Trigonal ZnHg2SSe2 from first principles

ZnHg2SSe2 was derived from MgCd2SSe2 (P3m1; itself made from CdSe by substitution) by replacing Cd by Hg, then replacing Mg by Zn.

VASP relaxed the cell in r2SCAN, with PBE PAW potentials (S, Zn, Se, Hg), a 450 eV cutoff, Gaussian smearing of 0.1 eV. That geometry also served for the hybrid HSE06 (VASP). A copy was also relaxed with PBEsol (VASP) and the machine-learned potential PET-OMat-S.

Computing times, on virtual CPUs of a shared Intel Xeon server
Method | k-points | One run
r2SCAN (VASP) | 10×10×4 | not given
r2SCAN (GPAW) | 10×10×4 | 2.3 min on 6 CPUs
PBEsol (VASP) | 10×10×4 | not given
MS-PBEl (VASP) | 10×10×4 | not given
HSE06 (VASP) | 8×8×4 | not given
PET-OMat-S | n/a | under 1 s on 1 CPU
One run is the wall time to compute the 6-atom cell from scratch, at fixed geometry with those k-points, plus any analysis of its bands, orbitals and charges, which differs between methods. HSE06 (VASP) takes its exact exchange from every second k-point along each axis.

A machine-learned potential finds that this structure, once disturbed, distorts and gains at least 168 meV per atom. The formation energy's elemental references include the S8 molecule. HSE06 tends to make a metal's bands too wide and its moments too large, so a GGA is often nearer to measurement. The density of states is a broadened average over interpolated bands, and can be 20% or more from the value at the Fermi level itself.

The crystal is trigonal (P3m1). Its primitive cell in extended XYZ format, in Å:
6
Lattice="3.8863 0 0 -1.9431 3.3656 0 0 0 9.7362" pbc="T T T"
Zn 0 2.244 6.609
S 1.943 1.122 7.88
Se 0 2.244 1.571
Se 0 0 5.091
Hg 0 0 9.596
Hg 1.943 1.122 3.33

At 0 K, PET-OMat-S finds it unstable, with imaginary vibration at the zone centre (down to 105i cm⁻¹).

Property | Method and value
Formation energy (eV/atom) | r2SCAN gives −0.217, PBEsol gives −0.185, PET-OMat-S gives −0.133
Volume per atom (Å³) | r2SCAN gives 21.22, PBEsol gives 20.55, PET-OMat-S gives 21.86
Density of states at E_F (states/eV per atom) | r2SCAN gives 0.41, HSE06 gives 0.31, PBEsol gives 0.44

It has no band gap in r2SCAN. It has none in HSE06 either. In GPAW, r2SCAN gives a formation energy of −0.258 eV/atom.